Relaxed structures: Ga3AlN4

In Ga3AlN4, every Al atom was replaced by Y, In or Sb. Each began in the structure of Ga3AlN4, and the atoms and the lattice relaxed within its symmetry.

Ga3YN4 (Amm2), relaxed in PBEsol (VASP):
{"group": "Amm2", "cell": {"a": 3.31, "b": 6.704, "c": 9.332}, "sites": [["Ga", "2a", 0, 0, 0.0017], ["Ga", "4e", 0.5, 0.2429, 0.2489], ["N", "2b", 0.5, 0, 0.3578], ["N", "2b", 0.5, 0, 0.8726], ["N", "4d", 0, 0.2289, 0.1336], ["Y", "2a", 0, 0, 0.503]]}

Ga3InN4 (Amm2), relaxed in PBEsol (VASP):
{"group": "Amm2", "cell": {"a": 3.261, "b": 6.543, "c": 9.271}, "sites": [["Ga", "2a", 0, 0, 0.001], ["Ga", "4e", 0.5, 0.2484, 0.2498], ["In", "2a", 0, 0, 0.5008], ["N", "2b", 0.5, 0, 0.3596], ["N", "2b", 0.5, 0, 0.8747], ["N", "4d", 0, 0.2357, 0.1322]]}

Ga3SbN4 (Amm2), held on the lattice of Ga3AlN4, relaxed in PBEsol (VASP):
{"group": "Amm2", "cell": {"a": 3.16, "b": 6.319, "c": 8.927}, "sites": [["Ga", "2a", 0, 0, 0.9885], ["Ga", "4e", 0.5, 0.2486, 0.2454], ["N", "2b", 0.5, 0, 0.3627], ["N", "2b", 0.5, 0, 0.8688], ["N", "4d", 0, 0.2113, 0.1335], ["Sb", "2a", 0, 0, 0.5222]]}
